Relaxed structures: GaTe

Sheets with different numbers of (0001) layers were taken from layered GaTe, stacked as in the bulk. Each sheet stands free in vacuum, and its atoms and in-plane lattice relaxed.

GaTe (P63/mmc), relaxed in PBE+D3(BJ) (GPAW):
{"group": "P6_3/mmc", "cell": {"a": 4.072, "c": 16.676}, "sites": [["Ga", "4f", "1/3", "2/3", 0.1766], ["Te", "4f", "1/3", "2/3", 0.5996]]}

A sheet of GaTe (P63/mmc), 1 layer, relaxed in PBE+D3(BJ) (GPAW):
4
Lattice="4.0729 0 0 -2.0365 3.5273 0 0 0 18.0049" pbc="T T F"
Te 2.036 1.176 6.492
Ga 0 2.352 7.778
Ga 0 2.352 10.227
Te 2.036 1.176 11.513

A sheet of GaTe (P63/mmc), 2 layers, relaxed in PBE+D3(BJ) (GPAW):
8
Lattice="4.072 0 0 -2.036 3.5265 0 0 0 26.3278" pbc="T T F"
Te 2.036 1.175 6.471
Ga 0 2.351 7.757
Ga 0 2.351 10.205
Te 2.036 1.175 11.491
Te 0 2.351 14.837
Ga 2.036 1.175 16.122
Ga 2.036 1.175 18.571
Te 0 2.351 19.857

A sheet of GaTe (P63/mmc), 3 layers, relaxed in PBE+D3(BJ) (GPAW):
12
Lattice="4.0721 0 0 -2.036 3.5265 0 0 0 34.6507" pbc="T T F"
Te 2.036 1.176 6.454
Ga 0 2.351 7.74
Ga 0 2.351 10.189
Te 2.036 1.176 11.474
Te 0 2.351 14.817
Ga 2.036 1.176 16.101
Ga 2.036 1.176 18.549
Te 0 2.351 19.834
Te 2.036 1.176 23.176
Ga 0 2.351 24.462
Ga 0 2.351 26.911
Te 2.036 1.176 28.197
